Trigonal TaRhCu3Ni from first principles

This crystal was modelled from TaRhNi4 (F-43m) by replacing 75% of the Ni by Cu in an ordered pattern.

We optimised the atoms and lattice with plane-wave r2SCAN in our DFT code, keeping the symmetry. For comparison we relaxed it with the machine-learned potential MACE-MPA-0.

Computing times, on virtual CPUs of a shared AMD EPYC server
Method | k-points | One run
r2SCAN (our DFT code) | 11×11×11 | 2.2 min on 1 CPU
rMS-RPBEl (VASP) | 11×11×11 | not given
r2SCAN+rVV10 (our DFT code) | 11×11×11 | 66 s on 1 CPU
MACE-MPA-0 | n/a | under 1 s on 1 CPU
One run is the wall time to compute the 6-atom cell from scratch, at fixed geometry with those k-points, plus any analysis of its bands, orbitals and charges, which differs between methods.

The properties listed below are for a state with no moment on Ni. The density of states is a broadened average over interpolated bands, and can be 20% or more from the value at the Fermi level itself.

The crystal is trigonal, R3m (No. 160, hexagonal axes), with a = 4.720 Å, c = 11.565 Å. Its sites are Cu 9b (0.1673, 0.3346, 0.2076); Ni 3a (0, 0, 0.3739); Rh 3a (0, 0, 0.7524); Ta 3a (0, 0, 0.0010).

Formation energy (eV/atom): r2SCAN gives −0.171, MACE-MPA-0 gives −0.156
Volume per atom (Å³): r2SCAN gives 12.40, MACE-MPA-0 gives 12.69
Bulk modulus (GPa): r2SCAN gives 226, MACE-MPA-0 gives 201
Density of states within 0.4 eV of E_F (states/eV per atom): r2SCAN gives 0.58
Shear modulus (GPa): r2SCAN gives 96, MACE-MPA-0 gives 87
Debye temperature from elasticity (K): r2SCAN gives 409, MACE-MPA-0 gives 390

It has no band gap in r2SCAN.

At 0 K, PBEsol in our DFT code finds no imaginary vibration at the zone centre. Its r2SCAN energy of mixing from TaRhNi4 and TaRhCu4 in the F-43m structure is +14 meV/atom.